Relaxed structures: Pt5NiSi3

Films of Pt5NiSi3 with (010) faces were cut to different thicknesses. Each has the bulk's composition, and bare surfaces. Indices refer to the conventional cell of the ordered crystal (Amm2). On the hexagonal axes of the simpler crystal in which Ni and Pt aren't told apart, (010) is of the type {10-10}. The in-plane lattice was held at the bulk's, and all atoms relaxed.

The (010) surface of Pt5NiSi3 (Amm2), 5.6 Å film, relaxed in PBEsol (VASP):
9
Lattice="3.4851 0 0 0 6.3961 0 0 0 17.297" pbc="T T F"
Pt 1.743 1.594 6.595
Si 0 0.036 6.79
Pt 0 4.141 7.138
Pt 0 1.679 8.648
Si 1.743 3.406 8.648
Ni 1.743 5.759 8.648
Pt 0 4.141 10.159
Si 0 0.036 10.507
Pt 1.743 1.594 10.702

The (010) surface of Pt5NiSi3 (Amm2), 11.3 Å film, relaxed in PBEsol (VASP):
18
Lattice="3.4851 0 0 0 6.3961 0 0 0 22.9285" pbc="T T F"
Pt 1.743 1.562 6.675
Si 0 6.335 6.779
Pt 0 3.98 7.061
Ni 1.743 5.696 8.261
Si 1.743 3.258 8.521
Pt 0 1.416 8.815
Pt 0 4.272 9.99
Si 0 0.122 10.714
Pt 1.743 2.141 10.882
Pt 1.743 5.339 12.046
Si 0 3.32 12.215
Pt 0 1.074 12.938
Pt 0 4.614 14.113
Si 1.743 0.06 14.407
Ni 1.743 2.498 14.667
Pt 0 0.782 15.868
Si 0 3.137 16.15
Pt 1.743 4.761 16.254

The (010) surface of Pt5NiSi3 (Amm2), 16.9 Å film, relaxed in PBEsol (VASP):
27
Lattice="3.4851 0 0 0 6.3961 0 0 0 28.5601" pbc="T T F"
Pt 1.743 1.495 6.666
Si 0 6.272 6.781
Pt 0 3.922 7.087
Ni 1.743 5.642 8.296
Si 1.743 3.213 8.549
Pt 0 1.386 8.788
Pt 0 4.228 10.033
Si 0 0.072 10.659
Pt 1.743 2.126 10.864
Pt 1.743 5.235 12.104
Si 0 3.319 12.32
Pt 0 1.021 12.824
Si 1.743 0.103 14.28
Ni 1.743 2.546 14.28
Pt 0 4.635 14.28
Pt 0 1.021 15.736
Si 0 3.319 16.24
Pt 1.743 5.235 16.456
Pt 1.743 2.126 17.696
Si 0 0.072 17.901
Pt 0 4.228 18.527
Pt 0 1.386 19.772
Si 1.743 3.213 20.011
Ni 1.743 5.642 20.264
Pt 0 3.922 21.473
Si 0 6.272 21.779
Pt 1.743 1.495 21.895

The (010) surface of Pt5NiSi3 (Amm2), 22.5 Å film, relaxed in PBEsol (VASP):
36
Lattice="3.4851 0 0 0 6.3961 0 0 0 34.1916" pbc="T T F"
Pt 1.743 1.516 6.648
Si 0 6.29 6.755
Pt 0 3.937 7.044
Ni 1.743 5.656 8.249
Si 1.743 3.221 8.506
Pt 0 1.387 8.782
Pt 0 4.238 9.979
Si 0 0.086 10.673
Pt 1.743 2.114 10.855
Pt 1.743 5.274 12.04
Si 0 3.299 12.225
Pt 0 1.038 12.882
Pt 0 4.598 14.143
Si 1.743 0.068 14.307
Ni 1.743 2.505 14.528
Pt 0 0.888 15.84
Si 0 3.219 16.119
Pt 1.743 5.034 16.324
Pt 1.743 1.836 17.868
Si 0 0.021 18.073
Pt 0 4.086 18.352
Ni 1.743 5.703 19.664
Si 1.743 3.266 19.884
Pt 0 1.4 20.048
Pt 0 4.236 21.31
Si 0 0.101 21.966
Pt 1.743 2.076 22.152
Pt 1.743 5.312 23.337
Si 0 3.284 23.519
Pt 0 1.039 24.213
Pt 0 4.585 25.41
Si 1.743 0.023 25.685
Ni 1.743 2.458 25.943
Pt 0 0.739 27.148
Si 0 3.092 27.436
Pt 1.743 4.714 27.543
